Relaxed structures: Ru4Al3B2

In Ru4Al3B2, one Al atom in 12 (next to 2 Al, 4 B and 8 Ru) was replaced by Ga or Ge. All runs used one cell of 36 atoms, in which the atoms and the lattice relaxed.

Ru4Al3B2 (P4/mmm), relaxed in r2SCAN+SOC:
{"group": "P4/mmm", "cell": {"a": 8.481, "c": 2.928}, "sites": [["Al", "1b", 0, 0, 0.5], ["Al", "1d", 0.5, 0.5, 0.5], ["Al", "4o", 0.1537, 0.5, 0.5], ["B", "4k", 0.1943, 0.1943, 0.5], ["Ru", "4j", 0.3238, 0.3238, 0], ["Ru", "4l", 0, 0.2547, 0]]}

Ru4Al3B2 (P4/mmm), relaxed in HSE06:
{"group": "P4/mmm", "cell": {"a": 8.45, "c": 2.921}, "sites": [["Al", "1b", 0, 0, 0.5], ["Al", "1d", 0.5, 0.5, 0.5], ["Al", "4o", 0.1551, 0.5, 0.5], ["B", "4k", 0.1948, 0.1948, 0.5], ["Ru", "4j", 0.3235, 0.3235, 0], ["Ru", "4l", 0, 0.2515, 0]]}

Ga substituting for Al (next to 2 Al, 4 B and 8 Ru) in Ru4Al3B2 (P4/mmm), 1 in 12, relaxed in r2SCAN:
{"group": "P4/mmm", "cell": {"a": 8.487, "c": 5.856}, "sites": [["Al", "1b", 0, 0, 0.5], ["Al", "1c", 0.5, 0.5, 0], ["Al", "1d", 0.5, 0.5, 0.5], ["Al", "4n", 0.1539, 0.5, 0], ["Al", "4o", 0.1533, 0.5, 0.5], ["B", "4j", 0.1956, 0.1956, 0], ["B", "4k", 0.1941, 0.1941, 0.5], ["Ga", "1a", 0, 0, 0], ["Ru", "8r", 0.324, 0.324, 0.2503], ["Ru", "8s", 0, 0.2563, 0.2504]]}

Ga substituting for Al (next to 2 Al, 4 B and 8 Ru) in Ru4Al3B2 (P4/mmm), 1 in 12, relaxed in PBEsol:
{"group": "P4/mmm", "cell": {"a": 8.472, "c": 5.831}, "sites": [["Al", "1b", 0, 0, 0.5], ["Al", "1c", 0.5, 0.5, 0], ["Al", "1d", 0.5, 0.5, 0.5], ["Al", "4n", 0.1534, 0.5, 0], ["Al", "4o", 0.1528, 0.5, 0.5], ["B", "4j", 0.1951, 0.1951, 0], ["B", "4k", 0.1937, 0.1937, 0.5], ["Ga", "1a", 0, 0, 0], ["Ru", "8r", 0.3238, 0.3238, 0.2503], ["Ru", "8s", 0, 0.257, 0.2504]]}

Ga substituting for Al (next to 2 Al, 4 B and 8 Ru) in Ru4Al3B2 (P4/mmm), 1 in 12, relaxed in r2SCAN+SOC:
{"group": "P4/mmm", "cell": {"a": 8.489, "c": 5.854}, "sites": [["Al", "1b", 0, 0, 0.5], ["Al", "1c", 0.5, 0.5, 0], ["Al", "1d", 0.5, 0.5, 0.5], ["Al", "4n", 0.1538, 0.5, 0], ["Al", "4o", 0.1532, 0.5, 0.5], ["B", "4j", 0.1956, 0.1956, 0], ["B", "4k", 0.1941, 0.1941, 0.5], ["Ga", "1a", 0, 0, 0], ["Ru", "8r", 0.324, 0.324, 0.2503], ["Ru", "8s", 0, 0.2564, 0.2504]]}

Ga substituting for Al (next to 2 Al, 4 B and 8 Ru) in Ru4Al3B2 (P4/mmm), 1 in 12, relaxed in HSE06:
{"group": "P4/mmm", "cell": {"a": 8.455, "c": 5.844}, "sites": [["Al", "1b", 0, 0, 0.5], ["Al", "1c", 0.5, 0.5, 0], ["Al", "1d", 0.5, 0.5, 0.5], ["Al", "4n", 0.1551, 0.5, 0], ["Al", "4o", 0.1545, 0.5, 0.5], ["B", "4j", 0.1962, 0.1962, 0], ["B", "4k", 0.1947, 0.1947, 0.5], ["Ga", "1a", 0, 0, 0], ["Ru", "8r", 0.3237, 0.3237, 0.2502], ["Ru", "8s", 0, 0.2529, 0.2506]]}

Ge substituting for Al (next to 2 Al, 4 B and 8 Ru) in Ru4Al3B2 (P4/mmm), 1 in 12, relaxed in r2SCAN:
{"group": "P4/mmm", "cell": {"a": 8.497, "c": 5.855}, "sites": [["Al", "1b", 0, 0, 0.5], ["Al", "1c", 0.5, 0.5, 0], ["Al", "1d", 0.5, 0.5, 0.5], ["Al", "4n", 0.1542, 0.5, 0], ["Al", "4o", 0.1537, 0.5, 0.5], ["B", "4j", 0.1972, 0.1972, 0], ["B", "4k", 0.1943, 0.1943, 0.5], ["Ge", "1a", 0, 0, 0], ["Ru", "8r", 0.3238, 0.3238, 0.2505], ["Ru", "8s", 0, 0.2546, 0.2498]]}

Ge substituting for Al (next to 2 Al, 4 B and 8 Ru) in Ru4Al3B2 (P4/mmm), 1 in 12, relaxed in PBEsol:
{"group": "P4/mmm", "cell": {"a": 8.482, "c": 5.829}, "sites": [["Al", "1b", 0, 0, 0.5], ["Al", "1c", 0.5, 0.5, 0], ["Al", "1d", 0.5, 0.5, 0.5], ["Al", "4n", 0.1537, 0.5, 0], ["Al", "4o", 0.1532, 0.5, 0.5], ["B", "4j", 0.1966, 0.1966, 0], ["B", "4k", 0.1938, 0.1938, 0.5], ["Ge", "1a", 0, 0, 0], ["Ru", "8r", 0.3237, 0.3237, 0.2505], ["Ru", "8s", 0, 0.2558, 0.2499]]}

Ge substituting for Al (next to 2 Al, 4 B and 8 Ru) in Ru4Al3B2 (P4/mmm), 1 in 12, relaxed in r2SCAN+SOC:
{"group": "P4/mmm", "cell": {"a": 8.498, "c": 5.853}, "sites": [["Al", "1b", 0, 0, 0.5], ["Al", "1c", 0.5, 0.5, 0], ["Al", "1d", 0.5, 0.5, 0.5], ["Al", "4n", 0.1541, 0.5, 0], ["Al", "4o", 0.1537, 0.5, 0.5], ["B", "4j", 0.1971, 0.1971, 0], ["B", "4k", 0.1942, 0.1942, 0.5], ["Ge", "1a", 0, 0, 0], ["Ru", "8r", 0.3239, 0.3239, 0.2505], ["Ru", "8s", 0, 0.2549, 0.2498]]}

Ge substituting for Al (next to 2 Al, 4 B and 8 Ru) in Ru4Al3B2 (P4/mmm), 1 in 12, relaxed in HSE06:
{"group": "P4/mmm", "cell": {"a": 8.465, "c": 5.844}, "sites": [["Al", "1b", 0, 0, 0.5], ["Al", "1c", 0.5, 0.5, 0], ["Al", "1d", 0.5, 0.5, 0.5], ["Al", "4n", 0.1555, 0.5, 0], ["Al", "4o", 0.1549, 0.5, 0.5], ["B", "4j", 0.1978, 0.1978, 0], ["B", "4k", 0.1948, 0.1948, 0.5], ["Ge", "1a", 0, 0, 0], ["Ru", "8r", 0.3235, 0.3235, 0.2504], ["Ru", "8s", 0, 0.2505, 0.2498]]}
